Relaxed structures: HfWN2

One point defect at a time was put into HfWN2: W-on-Hf antisite (6-fold site); W vacancy (site 3 of 3). The perfect cell has 36 atoms. Its lattice was held, and the atoms relaxed.

HfWN2 (P3), relaxed in PBE (VASP):
{"group": "P3", "cell": {"a": 5.232, "c": 5.88}, "sites": [["Hf", "1a", 0, 0, 0.2503], ["Hf", "1a", 0, 0, 0.7496], ["Hf", "1c", "2/3", "1/3", 0], ["N", "3d", 0.0051, 0.6018, 0.2592], ["N", "3d", 0.0051, 0.6018, 0.7408], ["W", "1b", "1/3", "2/3", 0], ["W", "1b", "1/3", "2/3", 0.5], ["W", "1c", "2/3", "1/3", 0.5]]}

A neutral W-on-Hf antisite (6-fold site) in HfWN2 (P3), 36-atom cell, relaxed in PBE (VASP):
{"group": "R3", "cell": {"a": 9.062, "c": 17.64}, "sites": [["Hf", "3a", 0, 0, 0.0001], ["Hf", "3a", 0, 0, 0.6667], ["Hf", "9b", 0.0001, 0.3327, 0.4168], ["Hf", "9b", 0.0005, 0.3338, 0.9165], ["N", "9b", 0.0657, 0.8633, 0.0864], ["N", "9b", 0.0657, 0.8629, 0.9139], ["N", "9b", 0.0658, 0.8636, 0.5803], ["N", "9b", 0.066, 0.8678, 0.4166], ["N", "9b", 0.0661, 0.8633, 0.7528], ["N", "9b", 0.0663, 0.8681, 0.25], ["W", "3a", 0, 0, 0.1667], ["W", "3a", 0, 0, 0.3333], ["W", "3a", 0, 0, 0.4997], ["W", "3a", 0, 0, 0.8335], ["W", "9b", 0, 0.6668, 0.1667], ["W", "9b", 0.0014, 0.6667, 0.3334]]}

A neutral W vacancy (site 3 of 3) in HfWN2 (P3), 36-atom cell, relaxed in PBE (VASP):
{"group": "R3", "cell": {"a": 9.062, "c": 17.64}, "sites": [["Hf", "3a", 0, 0, 0.0087], ["Hf", "3a", 0, 0, 0.325], ["Hf", "3a", 0, 0, 0.6666], ["Hf", "9b", 0.0036, 0.3284, 0.083], ["Hf", "9b", 0.007, 0.3399, 0.917], ["N", "9b", 0.0584, 0.8471, 0.0833], ["N", "9b", 0.0606, 0.8481, 0.2504], ["N", "9b", 0.0642, 0.8626, 0.9143], ["N", "9b", 0.0688, 0.8667, 0.7551], ["N", "9b", 0.0722, 0.8701, 0.4174], ["N", "9b", 0.0739, 0.8722, 0.5796], ["W", "3a", 0, 0, 0.4974], ["W", "3a", 0, 0, 0.8355], ["W", "9b", 0.0007, 0.6738, 0.6668], ["W", "9b", 0.0008, 0.6709, 0.5]]}
